Ti2TaV3C4 (P-3m1)

The starting structure is that of Ti3C2 (P6_3/mmc), with 1/2 of the Ti replaced by V and 1/6 of the Ti replaced by Ta in one ordered arrangement.

How was it computed?
The geometry is from r2SCAN (our DFT code, 500 eV cutoff) under symmetry constraints. Values from the hybrid HSE06 (our DFT code) follow a separate relaxation.

Computing times, on virtual CPUs of a shared AMD EPYC server
Method | k-points | One run
r2SCAN (our DFT code) | 12×12×2 | 84 s on 1 CPU
r2SCAN (VASP) | 12×12×2 | not given
mBEEF (VASP) | 12×12×2 | not given
r2SCAN+rVV10 (our DFT code) | 12×12×2 | 65 s on 2 CPUs
HSE06 (our DFT code) | 11×11×2 | 51 s on 8 CPUs
HISS (our DFT code) | 11×11×2 | 57 s on 8 CPUs
PBEsol+DMFT (w2dynamics) | 12×12×2 | not given
One run is the wall time to compute the 10-atom cell from scratch, at fixed geometry with those k-points, plus any analysis of its bands, orbitals and charges, which differs between methods. DMFT's k-points and times are for primitive cells, which can have fewer atoms, and one run covers its bands and all the iterations of its loop.

A machine-learned potential finds that this structure, once disturbed, distorts and gains at least 101 meV per atom. r2SCAN tends to overstate a metal's moments. The formation energy's elemental references include diamond-cubic C. HSE06 tends to make a metal's bands too wide and its moments too large, so a GGA is often nearer to measurement. The density of states is a broadened average over interpolated bands, and can be 20% or more from the value at the Fermi level itself. Bulk Ti2TaV3C4 was computed with parallel spins. At its relaxed geometry under PBEsol, the lower of two antiparallel starts ends within 15 meV per magnetic atom, so the true order is left open. That test may not hold for r2SCAN, which finds much larger moments.

Where are the atoms?
The crystal is trigonal (P-3m1). Its primitive cell in JSON:
{"lattice_angstrom": [[3.0438, 0.0, 0.0], [-1.5219, 2.636, 0.0], [0.0, 0.0, 14.4988]], "species": ["C", "C", "C", "C", "Ti", "Ti", "V", "V", "V", "Ta"], "fractional": [[0.6667, 0.3333, 0.9056], [0.3333, 0.6667, 0.4173], [0.6667, 0.3333, 0.5827], [0.3333, 0.6667, 0.0944], [0.6667, 0.3333, 0.3438], [0.3333, 0.6667, 0.6562], [0.3333, 0.6667, 0.8374], [0.6667, 0.3333, 0.1626], [0.0, 0.0, 0.5], [0.0, 0.0, 0.0]]}

What does the calculation predict?
Formation energy (eV/atom): r2SCAN gives −0.618, HSE06 gives −0.645
Spin moment per atom (μB): r2SCAN gives 0.24, HSE06 gives 0.26
Volume per atom (Å³): r2SCAN gives 11.63, HSE06 gives 11.49
Density of states at E_F (states/eV per atom): r2SCAN gives 0.45, HSE06 gives 0.32

It has no band gap in r2SCAN, and the states at the Fermi level are mainly V d and Ti d. It has none in HSE06 either. Dynamical mean-field theory (PBEsol+DMFT in w2dynamics; U = 3.7 eV and J = 0.57 eV on Ti d; U = 4.9 eV and J = 0.64 eV on V d) describes the paramagnet at 600 K. Such results depend on U and J. The paramagnet is a metal whose quasiparticles are damped, so its mass enhancement is rough. It has a mass enhancement of 1.5 and no large unscreened d moment.

What is known of its stability?
At 0 K, PBEsol in our DFT code finds it unstable against strain.